Relaxed structures: LiSbBr4

One point defect at a time was put into LiSbBr4: Sb-on-Li antisite; Br vacancy (next to 3 Li). The perfect cell has 24 atoms. Its lattice was held, and the atoms relaxed.

A neutral Sb-on-Li antisite in LiSbBr4 (R-3m), 24-atom cell, relaxed in PBE+D3(BJ) (Quantum ESPRESSO):
{"group": "R-3m", "cell": {"a": 8.207, "c": 32.589}, "sites": [["Br", "6c", 0, 0, 0.1185], ["Br", "6c", 0, 0, 0.2915], ["Br", "18h", 0.0032, 0.5016, 0.8819], ["Br", "18h", 0.0067, 0.5033, 0.2895], ["Li", "9e", 0, 0.5, 0], ["Sb", "3a", 0, 0, 0], ["Sb", "3b", 0, 0, 0.5], ["Sb", "9d", 0, 0.5, 0.5]]}

A neutral Br vacancy (next to 3 Li) in LiSbBr4 (R-3m), 24-atom cell, spin-polarized, relaxed in PBE+D3(BJ) (Quantum ESPRESSO):
{"group": "R3m", "cell": {"a": 8.207, "c": 32.589}, "sites": [["Br", "3a", 0, 0, 0.2138], ["Br", "3a", 0, 0, 0.3743], ["Br", "3a", 0, 0, 0.6066], ["Br", "9b", 0.0296, 0.5148, 0.7855], ["Br", "9b", 0.0485, 0.5243, 0.6194], ["Br", "9b", 0.0585, 0.5293, 0.3748], ["Br", "9b", 0.172, 0.3441, 0.5287], ["Li", "3a", 0, 0, 0.519], ["Li", "9b", 0.1797, 0.3593, 0.8451], ["Sb", "3a", 0, 0, 0.0738], ["Sb", "9b", 0.0068, 0.5034, 0.9875]]}
